Relaxed structures: Nb3Al

In Nb3Al, every Nb atom was replaced by V, Zr, Ta or W. Each began in the structure of Nb3Al, and the atoms and the lattice relaxed within its symmetry.

Zr3Al (Pm-3n), relaxed in PBEsol:
{"group": "Pm-3n", "cell": {"a": 5.479}, "sites": [["Al", "2a", 0, 0, 0], ["Zr", "6c", 0, 0.5, 0.25]]}

Ta3Al (Pm-3n), relaxed in PBEsol:
{"group": "Pm-3n", "cell": {"a": 5.151}, "sites": [["Al", "2a", 0, 0, 0], ["Ta", "6c", 0, 0.5, 0.25]]}

W3Al (Pm-3n), relaxed in PBEsol:
{"group": "Pm-3n", "cell": {"a": 4.954}, "sites": [["Al", "2a", 0, 0, 0], ["W", "6c", 0, 0.5, 0.25]]}

Zr3Al (Pm-3n), held on the lattice of Nb3Al, relaxed in PBEsol:
{"group": "Pm-3n", "cell": {"a": 5.144}, "sites": [["Al", "2a", 0, 0, 0], ["Zr", "6c", 0, 0.5, 0.25]]}
